Relaxed structures: AlBiO4

In AlBiO4, a fraction x of the Bi atoms was replaced by Sb. Every composition used one cell of 12 atoms with 2 of these sites, and the atoms and the lattice relaxed.

AlBiO4 (Cmmm), relaxed in HSE06 (our DFT code):
{"group": "Cmmm", "cell": {"a": 6.439, "b": 6.54, "c": 3.142}, "sites": [["Al", "2c", 0, 0.5, 0.5], ["Bi", "2a", 0, 0, 0], ["O", "4g", 0.1822, 0.5, 0], ["O", "4j", 0, 0.2101, 0.5]]}

AlBiO4 (Cmmm), relaxed in SOGGA11 (VASP):
{"group": "Cmmm", "cell": {"a": 6.524, "b": 6.718, "c": 3.125}, "sites": [["Al", "2c", 0, 0.5, 0.5], ["Bi", "2a", 0, 0, 0], ["O", "4g", 0.181, 0.5, 0], ["O", "4j", 0, 0.2095, 0.5]]}

AlBiO4 (Cmmm), relaxed in HSE12 (our DFT code):
{"group": "Cmmm", "cell": {"a": 6.419, "b": 6.513, "c": 3.133}, "sites": [["Al", "2c", 0, 0.5, 0.5], ["Bi", "2a", 0, 0, 0], ["O", "4g", 0.1828, 0.5, 0], ["O", "4j", 0, 0.2097, 0.5]]}

Al2BiSbO8 (Immm), relaxed in HSE06 (our DFT code):
{"group": "Immm", "cell": {"a": 6.153, "b": 6.356, "c": 6.487}, "sites": [["Al", "4f", 0.2488, 0.5, 0], ["Bi", "2b", 0, 0.5, 0.5], ["O", "4g", 0, 0.3108, 0], ["O", "4h", 0, 0.1827, 0.5], ["O", "8m", 0.239, 0, 0.2051], ["Sb", "2a", 0, 0, 0]]}

Al2BiSbO8 (Immm), relaxed in LDA (VASP):
{"group": "Immm", "cell": {"a": 6.178, "b": 6.338, "c": 6.447}, "sites": [["Al", "4f", 0.2484, 0.5, 0], ["Bi", "2b", 0, 0.5, 0.5], ["O", "4g", 0, 0.3128, 0], ["O", "4h", 0, 0.1796, 0.5], ["O", "8m", 0.2384, 0, 0.2076], ["Sb", "2a", 0, 0, 0]]}

Al2BiSbO8 (Immm), relaxed in SOGGA11 (VASP):
{"group": "Immm", "cell": {"a": 6.129, "b": 6.433, "c": 6.66}, "sites": [["Al", "4f", 0.2493, 0.5, 0], ["Bi", "2b", 0, 0.5, 0.5], ["O", "4g", 0, 0.3118, 0], ["O", "4h", 0, 0.1817, 0.5], ["O", "8m", 0.2392, 0, 0.2047], ["Sb", "2a", 0, 0, 0]]}

Al2BiSbO8 (Immm), relaxed in HSE12 (our DFT code):
{"group": "Immm", "cell": {"a": 6.136, "b": 6.338, "c": 6.463}, "sites": [["Al", "4f", 0.249, 0.5, 0], ["Bi", "2b", 0, 0.5, 0.5], ["O", "4g", 0, 0.3105, 0], ["O", "4h", 0, 0.1833, 0.5], ["O", "8m", 0.2391, 0, 0.2049], ["Sb", "2a", 0, 0, 0]]}

AlSbO4 (Cmmm), relaxed in HSE06 (our DFT code):
{"group": "Cmmm", "cell": {"a": 6.276, "b": 6.455, "c": 3.006}, "sites": [["Al", "2c", 0, 0.5, 0.5], ["O", "4g", 0.1898, 0.5, 0], ["O", "4j", 0, 0.2006, 0.5], ["Sb", "2a", 0, 0, 0]]}

AlSbO4 (Cmmm), relaxed in SOGGA11 (VASP):
{"group": "Cmmm", "cell": {"a": 6.349, "b": 6.621, "c": 2.998}, "sites": [["Al", "2c", 0, 0.5, 0.5], ["O", "4g", 0.1887, 0.5, 0], ["O", "4j", 0, 0.2005, 0.5], ["Sb", "2a", 0, 0, 0]]}

AlSbO4 (Cmmm), relaxed in HSE12 (our DFT code):
{"group": "Cmmm", "cell": {"a": 6.261, "b": 6.432, "c": 2.998}, "sites": [["Al", "2c", 0, 0.5, 0.5], ["O", "4g", 0.1901, 0.5, 0], ["O", "4j", 0, 0.2005, 0.5], ["Sb", "2a", 0, 0, 0]]}
